Relaxed structures: GeSi11C2

One point defect at a time was put into GeSi11C2: C vacancy (site 1 of 2); Si-on-C antisite (site 2 of 2); Si vacancy (site 11 of 11). The perfect cell has 28 atoms. Its lattice was held, and the atoms relaxed.

A neutral Si-on-C antisite (site 2 of 2) in GeSi11C2 (Cm), 28-atom cell, relaxed in r2SCAN:
28
Lattice="0 -7.2582 0 7.9235 -1.8145 -0.0004 -3.3367 -3.6291 8.306" pbc="T T T"
Si 6.382 -7.302 0.32
Si 6.354 -3.573 0.305
C 5.357 -1.772 0.537
C 5.416 -5.488 0.553
Ge 1.483 -7.26 1.423
Ge 1.523 -3.626 1.38
Si 0.159 -5.414 1.849
Si 0.143 -1.843 1.852
Si 4.685 -9.074 2.315
Si 4.743 -5.442 2.389
Si 3.392 -7.248 2.781
Si 3.388 -3.639 2.773
Si -0.488 -5.394 4.039
Si -0.399 -9.125 4.079
Si 6.181 -9.096 4.103
Si 6.074 -5.424 4.45
Si 2.716 -7.212 4.983
Si 2.733 -3.677 4.974
Si 1.474 -9.082 5.446
Si 1.35 -5.437 5.381
Si -2.506 -7.261 6.268
C -2.487 -3.623 6.314
Si 4.321 -11.114 6.624
Si 4.325 -7.027 6.617
Si -0.967 -10.885 7.559
Si 0.625 -9.132 7.594
Si 0.595 -5.389 7.558
Si -0.687 -7.267 7.657

A neutral Si-on-C antisite (site 2 of 2) in GeSi11C2 (Cm), 28-atom cell, relaxed in PBEsol:
28
Lattice="0 -7.2251 0 7.8859 -1.8063 0.0078 -3.3123 -3.6126 8.2853" pbc="T T T"
Si 6.333 -7.268 0.324
Si 6.291 -3.559 0.31
C 5.409 -5.461 0.549
C 5.336 -1.762 0.53
Ge 1.5 -3.605 1.341
Ge 1.463 -7.228 1.432
Si 0.133 -5.383 1.856
Si 0.107 -1.839 1.861
Si 4.671 -9.036 2.297
Si 4.748 -5.41 2.374
Si 3.364 -3.627 2.74
Si 3.387 -7.208 2.773
Si -0.495 -5.361 4.049
Si -0.377 -9.099 4.1
Si 6.147 -9.068 4.088
Si 6.019 -5.391 4.467
Si 2.736 -7.172 4.979
Si 2.761 -3.668 4.952
Si 1.505 -9.046 5.448
Si 1.355 -5.407 5.37
Si 5.386 -9.034 6.251
C -2.467 -3.605 6.319
Si 4.313 -11.07 6.635
Si 4.319 -6.986 6.637
Si -0.96 -10.835 7.548
Si 0.608 -5.353 7.542
Si 0.643 -9.103 7.586
Si -0.662 -7.236 7.607

A neutral Si vacancy (site 11 of 11) in GeSi11C2 (Cm), 28-atom cell, relaxed in r2SCAN:
27
Lattice="0 -7.2582 0 7.9235 -1.8145 -0.0004 -3.3367 -3.6291 8.306" pbc="T T T"
Si 6.24 -3.596 0.062
Si 6.361 -7.27 0.244
C 5.352 -5.472 0.535
C 5.258 -1.783 0.503
Ge 1.442 -3.679 1.308
Ge 1.57 -7.209 1.544
Si 0.129 -1.786 1.59
Si 0.057 -5.463 1.897
Si 4.687 -9.086 2.393
Si 4.74 -5.43 2.42
Si 3.323 -3.642 2.725
Si 3.45 -7.248 3.097
Si -0.35 -9.067 3.863
Si -0.496 -5.456 4.134
Si 6.118 -9.164 4.38
Si -1.767 -3.541 4.461
Si 2.735 -3.641 4.961
Si 1.421 -9.062 5.394
Si 1.415 -5.46 5.441
Si 2.855 -7.26 5.555
C -2.265 -7.671 6.157
C -2.257 -3.22 6.242
Si 4.457 -10.886 6.51
Si -0.987 -7.329 7.459
Si 0.445 -5.404 7.53
Si -1.017 -10.817 7.58
Si 0.574 -9.111 7.567

A neutral Si vacancy (site 11 of 11) in GeSi11C2 (Cm), 28-atom cell, relaxed in PBEsol:
27
Lattice="0 -7.2251 0 7.8859 -1.8063 0.0078 -3.3123 -3.6126 8.2853" pbc="T T T"
Si 6.194 -3.581 0.053
Si 6.306 -7.242 0.227
C 5.326 -5.453 0.529
C 5.235 -1.77 0.491
Ge 1.425 -3.668 1.3
Ge 1.587 -7.175 1.561
Si 0.103 -1.77 1.592
Si 0.027 -5.451 1.888
Si 4.676 -9.04 2.368
Si 4.751 -5.41 2.41
Si 3.314 -3.631 2.709
Si 3.451 -7.212 3.135
Si -0.339 -9.006 3.874
Si -0.47 -5.445 4.135
Si 6.053 -9.109 4.377
Si -1.757 -3.532 4.466
Si 2.725 -3.626 4.944
Si 1.454 -8.98 5.381
Si 1.46 -5.484 5.423
Si 2.982 -7.237 5.635
C -2.313 -7.576 6.141
C -2.287 -3.254 6.236
Si 4.437 -10.835 6.499
Si -1.003 -7.276 7.419
Si -1.022 -10.779 7.55
Si 0.572 -9.061 7.542
Si 0.459 -5.381 7.501

A neutral Si vacancy (site 11 of 11) in GeSi11C2 (Cm), 28-atom cell, relaxed in r2SCAN+SOC:
27
Lattice="0 -7.2572 0 7.9234 -1.8143 -0.0021 -3.3385 -3.6286 8.3083" pbc="T T T"
Si 6.239 -3.596 0.061
Si 6.361 -7.27 0.242
C 5.352 -5.472 0.534
C 5.258 -1.782 0.503
Ge 1.441 -3.678 1.307
Ge 1.57 -7.209 1.543
Si 0.128 -1.785 1.591
Si 0.057 -5.463 1.897
Si 4.687 -9.085 2.393
Si 4.739 -5.429 2.419
Si 3.322 -3.642 2.725
Si 3.45 -7.247 3.096
Si -0.351 -9.066 3.864
Si -0.496 -5.456 4.134
Si 6.117 -9.163 4.379
Si -1.768 -3.542 4.462
Si 2.734 -3.641 4.962
Si 1.42 -9.061 5.395
Si 1.414 -5.46 5.443
Si 2.856 -7.259 5.555
C -2.268 -7.667 6.158
C -2.258 -3.221 6.243
Si 4.456 -10.884 6.509
Si -0.99 -7.327 7.461
Si 0.444 -5.403 7.532
Si -1.018 -10.816 7.582
Si 0.572 -9.108 7.569
